Relaxed structures: Mo3MnAl2

Films of Mo3MnAl2 with (110) faces were cut to different thicknesses. Each has the bulk's composition, and bare surfaces. The in-plane lattice was held at the bulk's, and all atoms relaxed.

The (110) surface of Mo3MnAl2 (P4mm), 4.4 Å film, relaxed in PBEsol (VASP) (doubtful):
12
Lattice="8.9496 0 0 0 4.3737 0 0 0 15.1869" pbc="T T F"
Al 4.51 0 6.337
Al 8.877 2.187 6.419
Mo 1.576 0 6.561
Mo 2.889 2.187 6.598
Mo 6.175 2.187 6.613
Mn 7.297 0 6.664
Mn 7.297 2.187 8.522
Mo 2.889 0 8.588
Mo 6.175 0 8.574
Mo 1.576 2.187 8.626
Al 8.877 0 8.768
Al 4.51 2.187 8.85

The (110) surface of Mo3MnAl2 (P4mm), 6.6 Å film, relaxed in PBEsol (VASP) (doubtful):
18
Lattice="8.9496 0 0 0 4.3737 0 0 0 17.3738" pbc="T T F"
Al 4.519 0 6.302
Al 8.87 2.187 6.38
Mo 1.567 0 6.499
Mo 2.904 2.187 6.533
Mo 6.186 2.187 6.614
Mn 7.343 0 6.731
Mo 2.895 0 8.687
Mo 6.069 0 8.687
Al 8.894 0 8.687
Mo 1.531 2.187 8.687
Al 4.466 2.187 8.687
Mn 7.338 2.187 8.687
Mn 7.343 0 10.643
Mo 2.904 2.187 10.841
Mo 6.186 2.187 10.76
Mo 1.567 0 10.875
Al 8.87 2.187 10.994
Al 4.519 0 11.072

The (110) surface of Mo3MnAl2 (P4mm), 8.7 Å film, relaxed in PBEsol (VASP) (doubtful):
24
Lattice="8.9496 0 0 0 4.3737 0 0 0 19.5607" pbc="T T F"
Al 4.525 0 6.32
Al 8.871 2.187 6.398
Mo 1.554 0 6.501
Mo 2.903 2.187 6.485
Mo 6.198 2.187 6.651
Mn 7.356 0 6.759
Mo 2.903 0 8.614
Mo 1.544 2.187 8.645
Mo 6.094 0 8.682
Al 8.895 0 8.732
Al 4.457 2.187 8.678
Mn 7.347 2.187 8.689
Al 8.895 2.187 10.829
Mo 1.544 0 10.915
Al 4.457 0 10.882
Mn 7.347 0 10.872
Mo 2.903 2.187 10.947
Mo 6.094 2.187 10.878
Mn 7.356 2.187 12.801
Mo 6.198 0 12.91
Mo 2.903 0 13.076
Mo 1.554 2.187 13.06
Al 8.871 0 13.162
Al 4.525 2.187 13.241
